Relaxed structures: Pb4Sn3S2Te5

In Pb4Sn3S2Te5, one Sn atom in 6 (next to 3 S and 3 Te) was replaced by Li or Al. All runs used one cell of 28 atoms, in which the atoms and the lattice relaxed.

Pb4Sn3S2Te5 (P1), relaxed in PBEsol:
28
Lattice="0.0149 -8.8039 -0.0028 9.6324 -2.2173 -0.0138 5.5572 2.1948 9.9788" pbc="T T T"
Pb 6.519 -6.629 0.594
Pb 6.512 -2.227 0.596
S 3.544 -6.572 1.296
S 3.537 -2.17 1.298
Pb 10.389 -8.827 2.076
Pb 10.382 -4.425 2.077
Te 7.166 -8.801 2.81
Te 7.158 -4.399 2.811
Pb 4.07 -4.426 3.326
Pb 4.063 -0.024 3.327
Te 10.604 -6.61 4.397
Te 10.597 -2.208 4.398
Sn 7.631 -6.633 5.017
Sn 7.623 -2.231 5.019
Te 4.526 -6.589 5.595
Te 4.519 -2.187 5.596
Pb 11.2 -8.837 6.649
Pb 11.192 -4.435 6.65
Te 7.97 -4.396 7.224
Te 7.963 0.006 7.225
Sn 5.013 -4.418 7.812
Sn 5.005 -0.016 7.814
S 11.452 -6.609 8.628
S 11.445 -2.207 8.629
Sn 8.836 -6.651 9.39
Sn 8.829 -2.249 9.391
Te 15.162 -8.813 9.894
Te 15.154 -4.411 9.896

Pb4Sn3S2Te5 (P1), relaxed in r2SCAN:
28
Lattice="0.1249 -9.0223 -0.0304 9.8761 -2.3922 -0.0404 5.6342 2.2111 10.0879" pbc="T T T"
Pb 6.751 -6.934 0.547
Pb 6.689 -2.423 0.562
S 3.666 -6.618 1.327
S 3.603 -2.107 1.342
Pb 10.764 -9.183 2.013
Pb 10.702 -4.672 2.029
Te 7.378 -9.046 2.796
Te 7.316 -4.535 2.811
Pb 4.243 -4.646 3.383
Pb 4.181 -0.135 3.399
Te 10.883 -6.854 4.407
Te 10.821 -2.343 4.423
Sn 7.906 -6.938 4.995
Sn 7.844 -2.427 5.01
Te 4.692 -6.736 5.672
Te 4.629 -2.225 5.687
Pb 11.578 -9.25 6.642
Pb 11.516 -4.739 6.657
Te 8.204 -4.512 7.249
Te 8.142 -0.001 7.264
Sn 5.296 -4.624 7.863
Sn 5.234 -0.113 7.878
S 11.665 -6.849 8.712
S 11.602 -2.338 8.727
Sn 9.114 -7.012 9.447
Sn 9.052 -2.5 9.462
Te 15.528 -9.145 9.976
Te 15.466 -4.633 9.991

Li substituting for Sn (next to 3 S and 3 Te) in Pb4Sn3S2Te5 (P1), 1 in 6, relaxed in PBEsol:
28
Lattice="0.0224 -8.6492 -0.0013 9.5786 -2.1871 0.0184 5.5555 2.1493 10.0186" pbc="T T T"
Pb 6.507 -6.487 0.612
Pb 6.445 -2.201 0.627
S 3.533 -2.185 1.248
S 3.544 -6.482 1.269
Pb 10.304 -8.648 2.087
Pb 10.289 -4.376 2.096
Te 7.155 -8.672 2.868
Te 7.136 -4.337 2.868
Pb 4.016 -4.336 3.267
Pb 4.022 0.004 3.288
Te 10.581 -6.52 4.444
Te 10.547 -2.189 4.415
Sn 7.569 -2.169 5.085
Sn 7.596 -6.514 5.171
Te 4.503 -6.494 5.593
Te 4.489 -2.17 5.6
Pb 11.106 -8.712 6.735
Pb 11.101 -4.332 6.726
Te 7.94 -4.289 7.304
Te 7.926 -0.051 7.296
Sn 4.958 -4.337 7.829
Sn 4.898 -0.01 7.832
S 11.458 -6.51 8.662
S 11.531 -2.203 8.674
Sn 8.791 -6.511 9.422
Li 9.101 -2.203 9.655
Te 5.556 -6.499 9.931
Te 5.579 -2.171 9.893

Li substituting for Sn (next to 3 S and 3 Te) in Pb4Sn3S2Te5 (P1), 1 in 6, relaxed in r2SCAN:
28
Lattice="0.0212 -8.7521 -0.0015 9.8419 -2.2112 0.1164 5.8112 2.1766 10.2424" pbc="T T T"
Pb 6.71 -6.557 0.709
Pb 6.648 -2.231 0.697
S 3.598 -6.627 1.3
S 3.576 -2.144 1.279
Pb 10.663 -4.418 2.248
Pb 10.672 -8.76 2.251
Te 7.316 -8.783 2.906
Te 7.292 -4.377 2.91
Pb 4.221 -4.386 3.532
Pb 4.216 -0.003 3.478
Te 10.864 -6.587 4.562
Te 10.831 -2.214 4.558
Sn 7.848 -2.19 5.24
Sn 7.875 -6.586 5.256
Te 4.655 -6.572 5.739
Te 4.646 -2.195 5.743
Pb 11.521 -8.843 7.009
Pb 11.513 -4.357 7.003
Te 8.222 -4.364 7.37
Te 8.206 -0.022 7.362
Sn 5.347 -4.389 8.032
Sn 5.315 -0.008 8.044
S 11.694 -6.586 8.914
S 11.768 -2.226 8.906
Sn 9.168 -6.58 9.773
Te 5.769 -2.195 10.103
Li 9.543 -2.232 10.079
Te 15.563 -8.78 10.239

Al substituting for Sn (next to 3 S and 3 Te) in Pb4Sn3S2Te5 (P1), 1 in 6, relaxed in PBEsol:
28
Lattice="0.0858 -8.8317 0.0065 9.6319 -2.3031 -0.0454 5.494 2.1449 9.8982" pbc="T T T"
Pb 6.604 -6.692 0.595
Pb 6.387 -2.303 0.579
S 3.422 -2.824 0.832
S 3.573 -6.425 1.178
Pb 10.399 -8.911 2.008
Pb 10.426 -4.529 1.998
Te 7.223 -4.42 2.786
Te 7.229 -8.838 2.866
Pb 4.107 -4.442 3.24
Pb 4.021 -0.087 3.365
Te 10.651 -6.719 4.331
Te 10.582 -2.269 4.353
Sn 7.676 -6.711 5.007
Sn 7.618 -2.257 4.969
Te 4.556 -6.686 5.476
Te 4.515 -2.218 5.538
Pb 11.227 -8.921 6.573
Pb 11.145 -4.548 6.573
Te 7.955 -0.014 7.165
Te 8.03 -4.235 7.442
Sn 5.048 -0.036 7.696
Sn 4.984 -4.469 7.801
S 11.423 -6.683 8.576
S 11.233 -2.359 8.626
Sn 8.803 -6.716 9.297
Al 9.091 -2.606 9.469
Te 15.086 -8.969 9.794
Te 5.486 -2.242 9.798

Al substituting for Sn (next to 3 S and 3 Te) in Pb4Sn3S2Te5 (P1), 1 in 6, relaxed in r2SCAN:
28
Lattice="0.2195 -9.0319 -0.0015 9.9136 -2.4985 -0.0831 5.5672 2.1202 10.0485" pbc="T T T"
Pb 6.59 -2.545 0.498
Pb 6.844 -6.976 0.585
S 3.563 -3.089 0.762
S 3.723 -6.637 1.289
Pb 11.003 -4.813 1.863
Pb 10.783 -9.279 1.967
Te 7.388 -4.525 2.777
Te 7.453 -9.161 2.908
Pb 4.32 -4.636 3.318
Pb 4.086 -0.178 3.521
Te 10.959 -6.989 4.351
Te 10.79 -2.403 4.393
Sn 7.965 -7.025 4.957
Sn 7.83 -2.398 4.96
Te 4.731 -6.893 5.581
Te 4.6 -2.314 5.687
Pb 11.649 -9.258 6.512
Pb 11.503 -4.83 6.6
Te 8.112 0.003 7.187
Te 8.299 -4.351 7.635
Sn 5.23 -0.128 7.789
Sn 5.335 -4.671 7.972
S 11.637 -6.846 8.672
S 11.524 -2.64 8.811
Sn 9.105 -6.922 9.321
Al 9.439 -2.923 9.702
Te 15.42 -4.832 9.908
Te 15.296 -0.346 9.935
